Orthorhombic HfZrV4 from first principles

This crystal was derived from ZrV2 (Fd-3m) by making a 2 + 2 superlattice of Zr and Hf (001) planes.

VASP relaxed the cell in r2SCAN, with PBE PAW potentials (V_sv, Zr_sv, Hf_pv), a 500 eV cutoff, Gaussian smearing of 0.1 eV. A copy was also relaxed with PBEsol (VASP) and the machine-learned potential PET-OMat-S.

Computing times, on virtual CPUs of a shared Intel Xeon server
Method | k-points | One run
r2SCAN (VASP) | 7×7×5 | 3.8 min on 8 CPUs
PBEsol (VASP) | 7×7×5 | 3.2 min on 4 CPUs
SCAN (VASP) | 7×7×5 | 7.9 min on 4 CPUs
PET-OMat-S | n/a | under 1 s on 1 CPU
One run is the wall time to compute the 12-atom cell from scratch, at fixed geometry with those k-points, plus any analysis of its bands, orbitals and charges, which differs between methods.

The density of states is a broadened average over interpolated bands, and can be 20% or more from the value at the Fermi level itself.

Orthorhombic, Pmma (No. 51), with a = 4.888 Å, b = 5.354 Å, c = 7.513 Å
V 2c (0, 0, 1/2), 2b (0, 1/2, 0), 4k (1/4, 0.256, 0.740)
Hf 2f (1/4, 1/2, 0.372)
Zr 2e (1/4, 0, 0.126)

At 0 K, PET-OMat-S finds almost no stiffness against one strain. In r2SCAN it is unstable against its elements.

Property | Method and value
Formation energy (eV/atom) | r2SCAN gives 0.060, PBEsol gives 0.031, PET-OMat-S gives 0.028
Volume per atom (Å³) | r2SCAN gives 16.38, PBEsol gives 15.79, PET-OMat-S gives 16.44
Density of states within 0.4 eV of E_F (states/eV per atom) | r2SCAN gives 1.75, PBEsol gives 1.83

It has no band gap in r2SCAN, and the states at the Fermi level are mainly V d.